Relaxed structures: Pb4HfZrSn2O12

Biaxial strain was applied to Pb4HfZrSn2O12 in the (100) plane. Positive strain is tensile. Indices refer to the conventional cell of the ordered crystal (Amm2). The atoms and the rest of the lattice relaxed, so that the only stress is the imposed one.

Pb4HfZrSn2O12 (Amm2), -1% biaxial strain in the (100) plane, relaxed in PBEsol:
{"group": "Amm2", "cell": {"a": 8.215, "b": 8.122, "c": 8.273}, "sites": [["Hf", "2b", 0.5, 0, 0.0276], ["O", "2a", 0, 0, 0.267], ["O", "2a", 0, 0, 0.7674], ["O", "2b", 0.5, 0, 0.2659], ["O", "2b", 0.5, 0, 0.767], ["O", "4c", 0.247, 0, 0.5004], ["O", "4c", 0.2482, 0, 0.0005], ["O", "4d", 0, 0.2499, 0.9942], ["O", "4e", 0.5, 0.2493, 0.9931], ["Pb", "8f", 0.2473, 0.2496, 0.3079], ["Sn", "2a", 0, 0, 0.0244], ["Sn", "2a", 0, 0, 0.5248], ["Zr", "2b", 0.5, 0, 0.5283]]}

Pb4HfZrSn2O12 (Amm2), -0.5% biaxial strain in the (100) plane, relaxed in PBEsol:
{"group": "Amm2", "cell": {"a": 8.188, "b": 8.163, "c": 8.315}, "sites": [["Hf", "2b", 0.5, 0, 0.4721], ["O", "2a", 0, 0, 0.2334], ["O", "2a", 0, 0, 0.733], ["O", "2b", 0.5, 0, 0.2346], ["O", "2b", 0.5, 0, 0.7334], ["O", "4c", 0.247, 0, 0.0004], ["O", "4c", 0.2481, 0, 0.5004], ["O", "4d", 0, 0.2499, 0.506], ["O", "4e", 0.5, 0.2493, 0.5063], ["Pb", "8f", 0.2472, 0.2496, 0.1912], ["Sn", "2a", 0, 0, 0.4754], ["Sn", "2a", 0, 0, 0.975], ["Zr", "2b", 0.5, 0, 0.9714]]}

Pb4HfZrSn2O12 (Amm2), +0.5% biaxial strain in the (100) plane, relaxed in PBEsol:
{"group": "Amm2", "cell": {"a": 8.137, "b": 8.245, "c": 8.398}, "sites": [["Hf", "2b", 0.5, 0, 0.4714], ["O", "2a", 0, 0, 0.2342], ["O", "2a", 0, 0, 0.7338], ["O", "2b", 0.5, 0, 0.2356], ["O", "2b", 0.5, 0, 0.7344], ["O", "4c", 0.247, 0, 0.0022], ["O", "4c", 0.248, 0, 0.5022], ["O", "4d", 0, 0.25, 0.5063], ["O", "4e", 0.5, 0.2492, 0.5053], ["Pb", "8f", 0.2471, 0.2495, 0.1895], ["Sn", "2a", 0, 0, 0.4749], ["Sn", "2a", 0, 0, 0.9744], ["Zr", "2b", 0.5, 0, 0.9706]]}

Pb4HfZrSn2O12 (Amm2), +1% biaxial strain in the (100) plane, relaxed in PBEsol:
{"group": "Amm2", "cell": {"a": 8.113, "b": 8.286, "c": 8.44}, "sites": [["Hf", "2b", 0.5, 0, 0.4709], ["O", "2a", 0, 0, 0.2347], ["O", "2a", 0, 0, 0.7342], ["O", "2b", 0.5, 0, 0.2363], ["O", "2b", 0.5, 0, 0.735], ["O", "4c", 0.247, 0, 0.0032], ["O", "4c", 0.248, 0, 0.5032], ["O", "4d", 0, 0.25, 0.5065], ["O", "4e", 0.5, 0.2492, 0.5049], ["Pb", "8f", 0.2471, 0.2495, 0.1886], ["Sn", "2a", 0, 0, 0.4746], ["Sn", "2a", 0, 0, 0.974], ["Zr", "2b", 0.5, 0, 0.97]]}

Pb4HfZrSn2O12 (Amm2), +1% biaxial strain in the (100) plane, other dimensions held, relaxed in PBEsol:
{"group": "Amm2", "cell": {"a": 8.163, "b": 8.286, "c": 8.44}, "sites": [["Hf", "2b", 0.5, 0, 0.4714], ["O", "2a", 0, 0, 0.2348], ["O", "2a", 0, 0, 0.7343], ["O", "2b", 0.5, 0, 0.2367], ["O", "2b", 0.5, 0, 0.7355], ["O", "4c", 0.247, 0, 0.0028], ["O", "4c", 0.248, 0, 0.5029], ["O", "4d", 0, 0.25, 0.5069], ["O", "4e", 0.5, 0.2492, 0.5053], ["Pb", "8f", 0.247, 0.2495, 0.1879], ["Sn", "2a", 0, 0, 0.4749], ["Sn", "2a", 0, 0, 0.9743], ["Zr", "2b", 0.5, 0, 0.9706]]}
